Orthorhombic HfZr6In from first principles

HfZr6In was built from HfZr6In (P4/mmm) by rearranging the In and Hf atoms into a pattern of space group Cmmm.

r2SCAN: meta-GGA DFT (our DFT code), gave the structure
HSE06: hybrid DFT (our DFT code), at the r2SCAN geometry
PBEsol: plane-wave DFT (our DFT code), relaxed for itself

Computing times, on virtual CPUs of a shared AMD EPYC server
Method | k-points | One run
r2SCAN (our DFT code) | 5×3×5 | 99 s on 2 CPUs
r2SCAN (VASP) | 5×3×5 | not given
PBEsol (our DFT code) | 5×3×5 | 63 s on 2 CPUs
r2SCAN+SOC (our DFT code) | 5×3×5 | 89 s on 8 CPUs
HSE06 (our DFT code) | 5×3×5 | 74 s on 16 CPUs
One run is the wall time to compute the 24-atom cell from scratch, at fixed geometry with those k-points, plus any analysis of its bands, orbitals and charges, which differs between methods.

HSE06 tends to make a metal's bands too wide and its moments too large, so a GGA is often nearer to measurement. The density of states is a broadened average over interpolated bands, and can be 20% or more from the value at the Fermi level itself. The k-mesh alone can make changes of about 3% in the density of states, so its trend here is hardly resolved.

data_HfZr6In
_symmetry_space_group_name_H-M 'Cmmm'
_symmetry_Int_Tables_number 65
_cell_length_a 6.352
_cell_length_b 19.006
_cell_length_c 9.089
_cell_angle_alpha 90
_cell_angle_beta 90
_cell_angle_gamma 90
loop_
_atom_site_label
_atom_site_fract_x
_atom_site_fract_y
_atom_site_fract_z
Zr1 0 0.3365 0
Zr2 0 0 0
Zr3 0 0.3376 0.5
Zr4 0 0 0.5
Zr5 0.2461 0.0832 0.2502
Zr6 0.25 0.25 0.2498
In1 0 0.1668 0.5
Hf1 0 0.5 0.5
Hf2 0 0.175 0
In2 0 0.5 0

Method | Formation energy (eV/atom) | Volume per atom (Å³) | Density of states within 0.4 eV of E_F (states/eV per atom)
r2SCAN | −0.110 | 22.86 | 1.14
HSE06 | n/a | n/a | 0.90
PBEsol | −0.109 | 21.93 | 1.22

It has no band gap in r2SCAN, and the states at the Fermi level are mainly Zr d. It has none in HSE06 either.

At 0 K, the machine-learned potential PET-OMat-S finds no imaginary vibration in a supercell of 48 atoms. In r2SCAN another ordering, of space group Cmmm, lies 11 meV/atom lower.